Relaxed structures: NbMo3Se8

In NbMo3Se8, one Se atom in 24 (site 2 of 4) was replaced by P, S or As. All runs used one cell of 36 atoms, in which the atoms and the lattice relaxed.

P substituting for Se (site 2 of 4) in NbMo3Se8 (P-6m2), 1 in 24, relaxed in r2SCAN+D3(BJ) (VASP):
{"group": "P31m", "cell": {"a": 5.791, "c": 25.647}, "sites": [["Mo", "1a", 0, 0, 0.4989], ["Mo", "2b", "1/3", "2/3", 0.4989], ["Mo", "3c", 0, 0.3291, 0.2478], ["Mo", "3c", 0, 0.3333, 0.7505], ["Nb", "1a", 0, 0, 0.0013], ["Nb", "2b", "1/3", "2/3", 0.0019], ["P", "1a", 0, 0, 0.1911], ["Se", "1a", 0, 0, 0.3131], ["Se", "1a", 0, 0, 0.6864], ["Se", "1a", 0, 0, 0.8145], ["Se", "2b", "1/3", "2/3", 0.1845], ["Se", "2b", "1/3", "2/3", 0.3118], ["Se", "2b", "1/3", "2/3", 0.6864], ["Se", "2b", "1/3", "2/3", 0.8145], ["Se", "3c", 0, 0.3321, 0.0681], ["Se", "3c", 0, 0.3333, 0.5629], ["Se", "3c", 0, 0.3334, 0.4348], ["Se", "3c", 0, 0.334, 0.9355]]}

P substituting for Se (site 2 of 4) in NbMo3Se8 (P-6m2), 1 in 24, relaxed in rev-vdW-DF2 (VASP):
{"group": "P31m", "cell": {"a": 5.786, "c": 25.659}, "sites": [["Mo", "1a", 0, 0, 0.4987], ["Mo", "2b", "1/3", "2/3", 0.4988], ["Mo", "3c", 0, 0.3296, 0.2478], ["Mo", "3c", 0, 0.3333, 0.7507], ["Nb", "1a", 0, 0, 0.0012], ["Nb", "2b", "1/3", "2/3", 0.0019], ["P", "1a", 0, 0, 0.1899], ["Se", "1a", 0, 0, 0.3137], ["Se", "1a", 0, 0, 0.6859], ["Se", "1a", 0, 0, 0.8155], ["Se", "2b", "1/3", "2/3", 0.1837], ["Se", "2b", "1/3", "2/3", 0.3126], ["Se", "2b", "1/3", "2/3", 0.6859], ["Se", "2b", "1/3", "2/3", 0.8155], ["Se", "3c", 0, 0.3317, 0.0689], ["Se", "3c", 0, 0.3333, 0.5636], ["Se", "3c", 0, 0.3334, 0.4339], ["Se", "3c", 0, 0.3341, 0.9346]]}

S substituting for Se (site 2 of 4) in NbMo3Se8 (P-6m2), 1 in 24, relaxed in r2SCAN+D3(BJ) (VASP):
{"group": "P31m", "cell": {"a": 5.776, "c": 25.834}, "sites": [["Mo", "1a", 0, 0, 0.5003], ["Mo", "2b", "1/3", "2/3", 0.5003], ["Mo", "3c", 0, 0.6667, 0.2502], ["Mo", "3c", 0, 0.6718, 0.7508], ["Nb", "1a", 0, 0, 0.9995], ["Nb", "2b", "1/3", "2/3", 0.9993], ["S", "1a", 0, 0, 0.8085], ["Se", "1a", 0, 0, 0.1865], ["Se", "1a", 0, 0, 0.3139], ["Se", "1a", 0, 0, 0.6857], ["Se", "2b", "1/3", "2/3", 0.1865], ["Se", "2b", "1/3", "2/3", 0.3139], ["Se", "2b", "1/3", "2/3", 0.6876], ["Se", "2b", "1/3", "2/3", 0.8144], ["Se", "3c", 0, 0.6665, 0.0653], ["Se", "3c", 0, 0.6665, 0.564], ["Se", "3c", 0, 0.6667, 0.4366], ["Se", "3c", 0, 0.6671, 0.9334]]}

S substituting for Se (site 2 of 4) in NbMo3Se8 (P-6m2), 1 in 24, relaxed in rev-vdW-DF2 (VASP):
{"group": "P31m", "cell": {"a": 5.774, "c": 25.855}, "sites": [["Mo", "1a", 0, 0, 0.4996], ["Mo", "2b", "1/3", "2/3", 0.4997], ["Mo", "3c", 0, 0.3283, 0.249], ["Mo", "3c", 0, 0.3333, 0.7499], ["Nb", "1a", 0, 0, 0.0005], ["Nb", "2b", "1/3", "2/3", 0.0007], ["S", "1a", 0, 0, 0.1908], ["Se", "1a", 0, 0, 0.3148], ["Se", "1a", 0, 0, 0.6855], ["Se", "1a", 0, 0, 0.8144], ["Se", "2b", "1/3", "2/3", 0.1847], ["Se", "2b", "1/3", "2/3", 0.313], ["Se", "2b", "1/3", "2/3", 0.6855], ["Se", "2b", "1/3", "2/3", 0.8143], ["Se", "3c", 0, 0.3329, 0.0673], ["Se", "3c", 0, 0.3333, 0.5641], ["Se", "3c", 0, 0.3335, 0.4352], ["Se", "3c", 0, 0.3335, 0.9339]]}

As substituting for Se (site 2 of 4) in NbMo3Se8 (P-6m2), 1 in 24, relaxed in r2SCAN+D3(BJ) (VASP):
{"group": "P31m", "cell": {"a": 5.795, "c": 25.661}, "sites": [["As", "1a", 0, 0, 0.8142], ["Mo", "1a", 0, 0, 0.5011], ["Mo", "2b", "1/3", "2/3", 0.5011], ["Mo", "3c", 0, 0.6667, 0.2497], ["Mo", "3c", 0, 0.6669, 0.7506], ["Nb", "1a", 0, 0, 0.999], ["Nb", "2b", "1/3", "2/3", 0.9984], ["Se", "1a", 0, 0, 0.1858], ["Se", "1a", 0, 0, 0.3137], ["Se", "1a", 0, 0, 0.6871], ["Se", "2b", "1/3", "2/3", 0.1858], ["Se", "2b", "1/3", "2/3", 0.3137], ["Se", "2b", "1/3", "2/3", 0.6866], ["Se", "2b", "1/3", "2/3", 0.8142], ["Se", "3c", 0, 0.666, 0.0649], ["Se", "3c", 0, 0.6667, 0.4372], ["Se", "3c", 0, 0.6667, 0.5651], ["Se", "3c", 0, 0.6679, 0.9323]]}

As substituting for Se (site 2 of 4) in NbMo3Se8 (P-6m2), 1 in 24, relaxed in rev-vdW-DF2 (VASP):
{"group": "P31m", "cell": {"a": 5.791, "c": 25.665}, "sites": [["As", "1a", 0, 0, 0.8156], ["Mo", "1a", 0, 0, 0.5014], ["Mo", "2b", "1/3", "2/3", 0.5014], ["Mo", "3c", 0, 0.6666, 0.7506], ["Mo", "3c", 0, 0.6667, 0.2494], ["Nb", "1a", 0, 0, 0.9991], ["Nb", "2b", "1/3", "2/3", 0.9984], ["Se", "1a", 0, 0, 0.1847], ["Se", "1a", 0, 0, 0.3142], ["Se", "1a", 0, 0, 0.6864], ["Se", "2b", "1/3", "2/3", 0.1847], ["Se", "2b", "1/3", "2/3", 0.3142], ["Se", "2b", "1/3", "2/3", 0.6858], ["Se", "2b", "1/3", "2/3", 0.815], ["Se", "3c", 0, 0.6659, 0.0657], ["Se", "3c", 0, 0.6666, 0.4366], ["Se", "3c", 0, 0.6667, 0.5661], ["Se", "3c", 0, 0.6683, 0.9315]]}
